Computed properties of BaGa2GeO6 (R3)

This crystal was modelled from BaB2GeO6 (R-3) by replacing B by Ga, then rearranging the Ga and Ge atoms into a pattern of space group R3.

Method
HSE06: hybrid DFT (VASP), gave the structure
r2SCAN: meta-GGA DFT (VASP), relaxed for itself
MACE-MPA-0: machine-learned potential, relaxed for itself

Computing times, on virtual CPUs of a shared Intel Xeon server
Method | k-points | One run
HSE06 (VASP) | 3×3×3 | 31 min on 16 CPUs
r2SCAN (VASP) | 5×5×5 | 2.8 min on 12 CPUs
LAK (VASP) | 5×5×5 | 6.7 min on 6 CPUs
TM (VASP) | 5×5×5 | 29 min on 6 CPUs
RS-DDH (VASP) | 3×3×3 | 30 min on 16 CPUs
MACE-MPA-0 | n/a | 1.3 s on 1 CPU
One run is the wall time to compute the 20-atom cell from scratch, at fixed geometry with those k-points, plus any analysis of its bands, orbitals and charges, which differs between methods. One run of RS-DDH (VASP) leaves out the run for its permittivity. Semilocal runs correct the energies, forces and stresses of HSE06 (VASP) for a coarse k-mesh, and a single run's time leaves them out.

The HSE06 k-mesh is coarse, which can put its gap about 0.1 eV off.

Structure
The crystal is trigonal (R3). Its primitive cell in extended XYZ format, in Å:
20
Lattice="2.5295 4.3812 0 -5.059 0 0 -2.5295 -1.4604 12.8958" pbc="T T T"
Ga -2.529 1.46 2.986
Ga 0 2.921 9.588
Ga -5.059 0 3.438
Ga 0 2.921 3.213
Ge -2.529 1.46 9.753
Ge -5.059 0 9.694
O -3.4 -0.022 2.149
O -0.891 1.394 8.716
O -4.189 1.482 4.279
O -1.735 2.927 10.663
O -3.378 2.956 2.149
O -3.406 0.075 8.716
O -1.681 2.887 4.279
O -1.657 0.039 10.663
O -0.811 1.447 2.149
O -3.291 2.912 8.716
O -1.718 0.012 4.279
O -4.197 1.416 10.663
Ba -5.059 0 0.318
Ba -2.529 1.46 6.102

Properties
Property | Method and value
Band gap (eV) | HSE06 gives 2.50, r2SCAN gives 1.29
Formation energy (eV/atom) | HSE06 gives −2.084, r2SCAN gives −2.205, MACE-MPA-0 gives −2.114
Volume per atom (Å³) | HSE06 gives 14.29, r2SCAN gives 14.34, MACE-MPA-0 gives 15.00
Harmonic-mean electron mass (m_e) | r2SCAN gives 0.435

In HSE06 the gap is indirect. The hybrid RS-DDH in the program VASP disagrees on the band gap, giving 3.65 eV.

Stability
At 0 K, MACE-MPA-0 finds almost no stiffness against one strain. In HSE06 another ordering, of space group R-3, lies 83 meV/atom lower.